Relaxed structures: La5Ir2Sn

In La5Ir2Sn, one Sn atom in 4 was replaced by Al, Pb or Bi. All runs used one cell of 32 atoms, in which the atoms and the lattice relaxed.

La5Ir2Sn (Fmmm), relaxed in r2SCAN+SOC:
{"group": "Fmmm", "cell": {"a": 11.497, "b": 11.506, "c": 14.185}, "sites": [["Ir", "8g", 0.1399, 0, 0], ["Ir", "8h", 0, 0.1399, 0.5], ["La", "8e", 0.25, 0.25, 0], ["La", "16m", 0, 0.1611, 0.1321], ["La", "16n", 0.1613, 0, 0.3679], ["Sn", "8f", 0.25, 0.25, 0.25]]}

La5Ir2Sn (Fmmm), relaxed in HSE06:
{"group": "Fmmm", "cell": {"a": 11.482, "b": 11.486, "c": 14.164}, "sites": [["Ir", "8g", 0.1402, 0, 0.5], ["Ir", "8h", 0, 0.1398, 0], ["La", "8e", 0.25, 0.25, 0], ["La", "16m", 0, 0.1611, 0.3675], ["La", "16n", 0.1612, 0, 0.1327], ["Sn", "8f", 0.25, 0.25, 0.25]]}

Al substituting for Sn in La5Ir2Sn (Fmmm), 1 in 4, relaxed in r2SCAN:
{"group": "C222", "cell": {"a": 11.469, "b": 14.152, "c": 11.491}, "sites": [["Al", "2b", 0, 0.5, 0], ["Ir", "4k", 0.25, 0.25, 0.6087], ["Ir", "4k", 0.25, 0.25, 0.89], ["Ir", "8l", 0.1093, 0.2493, 0.2499], ["La", "4g", 0, 0.2524, 0], ["La", "4h", 0, 0.2502, 0.5], ["La", "8l", 0.0877, 0.3831, 0.7511], ["La", "8l", 0.09, 0.1174, 0.7508], ["La", "8l", 0.2495, 0.3829, 0.0886], ["La", "8l", 0.2499, 0.3827, 0.4104], ["Sn", "2a", 0, 0, 0], ["Sn", "2c", 0, 0.5, 0.5], ["Sn", "2d", 0, 0, 0.5]]}

Al substituting for Sn in La5Ir2Sn (Fmmm), 1 in 4, relaxed in PBEsol:
{"group": "C222", "cell": {"a": 11.291, "b": 13.875, "c": 11.31}, "sites": [["Al", "2b", 0, 0.5, 0], ["Ir", "4k", 0.25, 0.25, 0.6121], ["Ir", "4k", 0.25, 0.25, 0.8868], ["Ir", "8l", 0.1127, 0.2496, 0.2497], ["La", "4g", 0, 0.251, 0], ["La", "4h", 0, 0.2505, 0.5], ["La", "8l", 0.0873, 0.3848, 0.7514], ["La", "8l", 0.0887, 0.1158, 0.7505], ["La", "8l", 0.2489, 0.3847, 0.0878], ["La", "8l", 0.2498, 0.3845, 0.4112], ["Sn", "2a", 0, 0, 0], ["Sn", "2c", 0, 0.5, 0.5], ["Sn", "2d", 0, 0, 0.5]]}

Al substituting for Sn in La5Ir2Sn (Fmmm), 1 in 4, relaxed in r2SCAN+SOC:
{"group": "C222", "cell": {"a": 11.475, "b": 14.186, "c": 11.479}, "sites": [["Al", "2b", 0, 0.5, 0], ["Ir", "4k", 0.25, 0.25, 0.6101], ["Ir", "4k", 0.25, 0.25, 0.8885], ["Ir", "8l", 0.1109, 0.2495, 0.2498], ["La", "4g", 0, 0.2526, 0], ["La", "4h", 0, 0.25, 0.5], ["La", "8l", 0.0875, 0.3826, 0.751], ["La", "8l", 0.089, 0.118, 0.7508], ["La", "8l", 0.2497, 0.3824, 0.0877], ["La", "8l", 0.2498, 0.3823, 0.4112], ["Sn", "2a", 0, 0, 0], ["Sn", "2c", 0, 0.5, 0.5], ["Sn", "2d", 0, 0, 0.5]]}

Al substituting for Sn in La5Ir2Sn (Fmmm), 1 in 4, relaxed in HSE06:
{"group": "C222", "cell": {"a": 11.449, "b": 14.177, "c": 11.474}, "sites": [["Al", "2b", 0, 0.5, 0], ["Ir", "4k", 0.25, 0.25, 0.6098], ["Ir", "4k", 0.25, 0.25, 0.8885], ["Ir", "8l", 0.1104, 0.2491, 0.2498], ["La", "4g", 0, 0.2518, 0], ["La", "4h", 0, 0.2498, 0.5], ["La", "8l", 0.0865, 0.3825, 0.7508], ["La", "8l", 0.0898, 0.1171, 0.7508], ["La", "8l", 0.2496, 0.3825, 0.088], ["La", "8l", 0.2498, 0.3827, 0.4111], ["Sn", "2a", 0, 0, 0], ["Sn", "2c", 0, 0.5, 0.5], ["Sn", "2d", 0, 0, 0.5]]}

Pb substituting for Sn in La5Ir2Sn (Fmmm), 1 in 4, relaxed in r2SCAN:
{"group": "C222", "cell": {"a": 11.508, "b": 14.191, "c": 11.507}, "sites": [["Ir", "4k", 0.25, 0.25, 0.6086], ["Ir", "4k", 0.25, 0.25, 0.8914], ["Ir", "8l", 0.1084, 0.2496, 0.2501], ["La", "4g", 0, 0.2485, 0], ["La", "4h", 0, 0.2494, 0.5], ["La", "8l", 0.0895, 0.3814, 0.7493], ["La", "8l", 0.0896, 0.117, 0.7499], ["La", "8l", 0.2496, 0.1182, 0.0899], ["La", "8l", 0.2498, 0.3824, 0.4108], ["Pb", "2b", 0, 0.5, 0], ["Sn", "2a", 0, 0, 0], ["Sn", "2c", 0, 0.5, 0.5], ["Sn", "2d", 0, 0, 0.5]]}

Pb substituting for Sn in La5Ir2Sn (Fmmm), 1 in 4, relaxed in PBEsol:
{"group": "C222", "cell": {"a": 11.328, "b": 13.924, "c": 11.333}, "sites": [["Ir", "4k", 0.25, 0.25, 0.612], ["Ir", "4k", 0.25, 0.25, 0.8881], ["Ir", "8l", 0.1119, 0.2495, 0.2502], ["La", "4g", 0, 0.2485, 0], ["La", "4h", 0, 0.2494, 0.5], ["La", "8l", 0.0886, 0.1154, 0.7499], ["La", "8l", 0.0886, 0.3829, 0.749], ["La", "8l", 0.2493, 0.1166, 0.0892], ["La", "8l", 0.2499, 0.3841, 0.4117], ["Pb", "2b", 0, 0.5, 0], ["Sn", "2a", 0, 0, 0], ["Sn", "2c", 0, 0.5, 0.5], ["Sn", "2d", 0, 0, 0.5]]}

Pb substituting for Sn in La5Ir2Sn (Fmmm), 1 in 4, relaxed in r2SCAN+SOC:
{"group": "C222", "cell": {"a": 11.509, "b": 14.213, "c": 11.501}, "sites": [["Ir", "4k", 0.25, 0.25, 0.61], ["Ir", "4k", 0.25, 0.25, 0.8902], ["Ir", "8l", 0.11, 0.2496, 0.25], ["La", "4g", 0, 0.2483, 0], ["La", "4h", 0, 0.2493, 0.5], ["La", "8l", 0.0888, 0.381, 0.7493], ["La", "8l", 0.0894, 0.1175, 0.7499], ["La", "8l", 0.2497, 0.1185, 0.0893], ["La", "8l", 0.2498, 0.382, 0.4115], ["Pb", "2b", 0, 0.5, 0], ["Sn", "2a", 0, 0, 0], ["Sn", "2c", 0, 0.5, 0.5], ["Sn", "2d", 0, 0, 0.5]]}

Pb substituting for Sn in La5Ir2Sn (Fmmm), 1 in 4, relaxed in HSE06:
{"group": "C222", "cell": {"a": 11.487, "b": 14.198, "c": 11.491}, "sites": [["Ir", "4k", 0.25, 0.25, 0.61], ["Ir", "4k", 0.25, 0.25, 0.8901], ["Ir", "8l", 0.1096, 0.2495, 0.2502], ["La", "4g", 0, 0.2483, 0], ["La", "4h", 0, 0.2492, 0.5], ["La", "8l", 0.0889, 0.3815, 0.7492], ["La", "8l", 0.089, 0.1169, 0.7499], ["La", "8l", 0.2496, 0.1182, 0.0895], ["La", "8l", 0.2498, 0.3825, 0.4114], ["Pb", "2b", 0, 0.5, 0], ["Sn", "2a", 0, 0, 0], ["Sn", "2c", 0, 0.5, 0.5], ["Sn", "2d", 0, 0, 0.5]]}

Bi substituting for Sn in La5Ir2Sn (Fmmm), 1 in 4, relaxed in r2SCAN:
{"group": "C222", "cell": {"a": 11.545, "b": 14.152, "c": 11.519}, "sites": [["Bi", "2b", 0, 0.5, 0], ["Ir", "4k", 0.25, 0.25, 0.6091], ["Ir", "4k", 0.25, 0.25, 0.8922], ["Ir", "8l", 0.1083, 0.2499, 0.2491], ["La", "4g", 0, 0.2464, 0], ["La", "4h", 0, 0.2491, 0.5], ["La", "8l", 0.0896, 0.1171, 0.7494], ["La", "8l", 0.0907, 0.381, 0.748], ["La", "8l", 0.2488, 0.1184, 0.0905], ["La", "8l", 0.2498, 0.3823, 0.4106], ["Sn", "2a", 0, 0, 0], ["Sn", "2c", 0, 0.5, 0.5], ["Sn", "2d", 0, 0, 0.5]]}

Bi substituting for Sn in La5Ir2Sn (Fmmm), 1 in 4, relaxed in PBEsol:
{"group": "C222", "cell": {"a": 11.355, "b": 13.882, "c": 11.346}, "sites": [["Bi", "2b", 0, 0.5, 0], ["Ir", "4k", 0.25, 0.25, 0.6126], ["Ir", "4k", 0.25, 0.25, 0.8888], ["Ir", "8l", 0.1117, 0.2501, 0.2495], ["La", "4g", 0, 0.2469, 0], ["La", "4h", 0, 0.2493, 0.5], ["La", "8l", 0.0883, 0.1156, 0.7494], ["La", "8l", 0.09, 0.383, 0.7481], ["La", "8l", 0.2487, 0.1165, 0.0898], ["La", "8l", 0.2499, 0.3841, 0.4116], ["Sn", "2a", 0, 0, 0], ["Sn", "2c", 0, 0.5, 0.5], ["Sn", "2d", 0, 0, 0.5]]}

Bi substituting for Sn in La5Ir2Sn (Fmmm), 1 in 4, relaxed in r2SCAN+SOC:
{"group": "C222", "cell": {"a": 11.537, "b": 14.184, "c": 11.519}, "sites": [["Bi", "2b", 0, 0.5, 0], ["Ir", "4k", 0.25, 0.25, 0.6101], ["Ir", "4k", 0.25, 0.25, 0.8912], ["Ir", "8l", 0.1095, 0.2498, 0.2492], ["La", "4g", 0, 0.2458, 0], ["La", "4h", 0, 0.2489, 0.5], ["La", "8l", 0.0897, 0.3804, 0.748], ["La", "8l", 0.0898, 0.1174, 0.7494], ["La", "8l", 0.2489, 0.1187, 0.09], ["La", "8l", 0.2498, 0.3819, 0.411], ["Sn", "2a", 0, 0, 0], ["Sn", "2c", 0, 0.5, 0.5], ["Sn", "2d", 0, 0, 0.5]]}

Bi substituting for Sn in La5Ir2Sn (Fmmm), 1 in 4, relaxed in HSE06:
{"group": "C222", "cell": {"a": 11.522, "b": 14.155, "c": 11.5}, "sites": [["Bi", "2b", 0, 0.5, 0], ["Ir", "4k", 0.25, 0.25, 0.6107], ["Ir", "4k", 0.25, 0.25, 0.891], ["Ir", "8l", 0.1095, 0.2497, 0.249], ["La", "4g", 0, 0.2457, 0], ["La", "4h", 0, 0.2486, 0.5], ["La", "8l", 0.0891, 0.381, 0.7482], ["La", "8l", 0.0899, 0.1168, 0.7494], ["La", "8l", 0.2491, 0.1181, 0.0902], ["La", "8l", 0.2497, 0.3823, 0.4113], ["Sn", "2a", 0, 0, 0], ["Sn", "2c", 0, 0.5, 0.5], ["Sn", "2d", 0, 0, 0.5]]}
